Y6Ir3Co2NiZn3 (Imm2)

This crystal was modelled from Y2IrCoZn (Imm2) by replacing 33.3% of the Co by Ni in an ordered pattern.

How was it computed?
The geometry is from r2SCAN (VASP, 450 eV cutoff) under symmetry constraints. Single-point runs followed with SOGGA (VASP). Values from PBEsol (VASP) and the machine-learned potential PET-OMat-S follow a separate relaxation.

Computing times, on virtual CPUs of a shared Intel Xeon server
Method | k-points | One run
r2SCAN (VASP) | 6×6×6 | not given
r2SCAN (GPAW) | 6×6×6 | 38 min on 8 CPUs
PBEsol (VASP) | 6×6×6 | not given
SOGGA (VASP) | 6×6×6 | not given
PET-OMat-S | n/a | under 1 s on 1 CPU
One run is the wall time to compute the 15-atom cell from scratch, at fixed geometry with those k-points, plus any analysis of its bands, orbitals and charges, which differs between methods.

The properties listed below are for a state with no moment on Co or Ni. SOGGA is a GGA for solids, which keeps the gradient expansion to second order. The density of states is a broadened average over interpolated bands, and can be 20% or more from the value at the Fermi level itself.

Where are the atoms?
The crystal is orthorhombic (Imm2). Its primitive cell in extended XYZ format, in Å:
15
Lattice="0 0 -5.5884 -6.2216 4.1294 2.7942 6.2216 4.1294 2.7942" pbc="T T T"
Ni 0 0 -1.451
Co 2.072 4.129 1.283
Co -2.072 4.129 1.283
Zn 0 4.129 2.724
Zn -4.102 4.129 2.745
Zn 4.102 4.129 2.745
Y 0 5.827 -0.008
Y 2.064 1.708 -2.819
Y -2.064 1.708 -2.819
Y 0 2.432 -0.008
Y 2.064 6.551 2.769
Y -2.064 6.551 2.769
Ir 0 0 -4.027
Ir 2.053 4.129 -1.14
Ir -2.053 4.129 -1.14

What does the calculation predict?
Property | r2SCAN | PBEsol | PET-OMat-S | SOGGA
Formation energy (eV/atom) | −0.585 | −0.563 | −0.586 | n/a
Volume per atom (Å³) | 19.14 | 18.59 | 19.43 | n/a
Bulk modulus (GPa) | n/a | n/a | 100 | n/a
Density of states within 0.4 eV of E_F (states/eV per atom) | 0.63 | 0.69 | n/a | 0.70

It has no band gap in r2SCAN.

What is known of its stability?
At 0 K, PET-OMat-S finds no imaginary vibration in a supercell of 30 atoms.